Computed properties of Ba2SrH3O3Br3 (R3)

Ba2SrH3O3Br3 was derived from SrHOBr (P3m1) by replacing 66.7% of the Sr by Ba in an ordered pattern.

Method
r2SCAN: meta-GGA DFT (our DFT code), gave the structure
HSE06: hybrid DFT (our DFT code), at the r2SCAN geometry
PBEsol: plane-wave DFT (our DFT code), relaxed for itself
MACE-MPA-0: machine-learned potential, relaxed for itself

Computing times, on virtual CPUs of a shared AMD EPYC server
Method | k-points | One run
r2SCAN (our DFT code) | 5×5×5 | 56 s on 1 CPU
PBEsol (our DFT code) | 5×5×5 | 40 s on 1 CPU
r2SCAN+D4 (our DFT code) | 5×5×5 | 48 s on 1 CPU
TASK (VASP) | 5×5×5 | not given
HSE06 (our DFT code) | 3×3×3 | 54 s on 1 CPU
HSE06+BSE (VASP) | 4×4×4 | not given
MACE-MPA-0 | n/a | under 1 s on 1 CPU
One run is the wall time to compute the 12-atom cell from scratch, at fixed geometry with those k-points, plus any analysis of its bands, orbitals and charges, which differs between methods. The time of a method with +BSE in its name includes its semilocal bands and screening, but not the run whose gap it borrows.

The formation energy's elemental references include the Br2 molecule.

Structure
Trigonal, R3 (No. 146, hexagonal axes), with a = 7.574 Å, c = 15.375 Å
H 9b (0.0321, 0.3698, 0.1025)
O 9b (0.0230, 0.3578, 0.0399)
Br 9b (0.3366, 0.3260, 0.1971)
Ba 3a (0, 0, 0.0197), 3a (0, 0, 0.6826)
Sr 3a (0, 0, 0.3243)

Ba has 3 O at 2.64 to 2.65 Å; Sr has 3 Br at 3.18 and 3 O at 2.46 Å; H has 3 Br at 2.81 to 3.08 and 1 O at 0.97 Å.

Stability
At 0 K, r2SCAN finds no imaginary vibration at the zone centre.

Properties
Band gap (eV): r2SCAN gives 4.86, HSE06 gives 5.52, PBEsol gives 4.11
Formation energy (eV/atom): r2SCAN gives −2.245, PBEsol gives −2.100, MACE-MPA-0 gives −2.160
Volume per atom (Å³): r2SCAN gives 21.22, PBEsol gives 20.43, MACE-MPA-0 gives 22.24
Mean static permittivity: r2SCAN gives 8.8, PBEsol gives 10.0
Bulk modulus (GPa): PBEsol gives 34, MACE-MPA-0 gives 33
Harmonic-mean electron mass (m_e): r2SCAN gives 0.386, PBEsol gives 0.353

In r2SCAN the gap is direct in this ordered cell; the valence edge is mainly Br p and O p. TASK in the program VASP disagrees on the harmonic-mean electron mass, giving 0.517 m_e. Excitons were added by the Bethe-Salpeter equation (HSE06+BSE, in VASP), on PBEsol bands moved rigidly to the gap of HSE06. The equation's k-mesh and limited bands can put its refractive index 5% off, or 10% near the absorption edge. HSE06's gap is often 1 to 3 eV too narrow in a wide-gap crystal, and about 1 eV in a thin film, which puts the excitons too low by as much, and an index up to 15% too high. In HSE06+BSE, the mean refractive index at 589 nm is 1.92.